Relaxed structures: Cu3Ge

Superlattices of Cu3Ge and Cu3Si were built with (100) interfaces. Each has n planes of Ge and then n of Si, and n was varied. Each stands free: its atoms and lattice relaxed, so the two kinds of layer share one in-plane lattice. The two pure crystals are given unstrained, in the same structure.

Cu3Ge (Pmmn), relaxed in PBEsol (GPAW):
{"group": "Pmmn", "origin": 2, "cell": {"a": 4.173, "b": 5.233, "c": 4.52}, "sites": [["Cu", "2a", 0.25, 0.25, 0.1661], ["Cu", "4e", 0.25, 0.0014, 0.6634], ["Ge", "2b", 0.25, 0.75, 0.1726]]}

Cu6SiGe (Pmm2), 1 + 1 superlattice, relaxed in PBEsol (GPAW):
{"group": "Pmm2", "cell": {"a": 4.127, "b": 5.199, "c": 4.477}, "sites": [["Cu", "1a", 0, 0, 0.8449], ["Cu", "1d", 0.5, 0.5, 0.1655], ["Cu", "2g", 0, 0.2435, 0.3336], ["Cu", "2h", 0.5, 0.2457, 0.6631], ["Ge", "1b", 0, 0.5, 0.8217], ["Si", "1c", 0.5, 0, 0.1746]]}

Cu6SiGe (P21/m), 2 + 2 superlattice, relaxed in PBEsol (GPAW):
{"group": "P2_1/m", "cell": {"a": 4.493, "b": 5.168, "c": 8.275, "beta": 90.01}, "sites": [["Cu", "2e", 0.1574, 0.25, 0.6223], ["Cu", "2e", 0.1599, 0.25, 0.1284], ["Cu", "4f", 0.3348, 0, 0.3783], ["Cu", "4f", 0.3362, 0.5031, 0.8712], ["Ge", "2e", 0.176, 0.75, 0.1243], ["Si", "2e", 0.1787, 0.75, 0.6249]]}

Cu3Si (Pmmn), relaxed in r2SCAN (VASP):
{"group": "Pmmn", "origin": 2, "cell": {"a": 4.085, "b": 5.144, "c": 4.438}, "sites": [["Cu", "2a", 0.25, 0.25, 0.1528], ["Cu", "4e", 0.25, 0.0008, 0.6658], ["Si", "2b", 0.25, 0.75, 0.1816]]}

Cu3Si (Pmmn), relaxed in PBEsol (GPAW):
{"group": "Pmmn", "origin": 2, "cell": {"a": 4.09, "b": 5.142, "c": 4.438}, "sites": [["Cu", "2a", 0.25, 0.25, 0.1549], ["Cu", "4e", 0.25, 0.0009, 0.6657], ["Si", "2b", 0.25, 0.75, 0.1793]]}
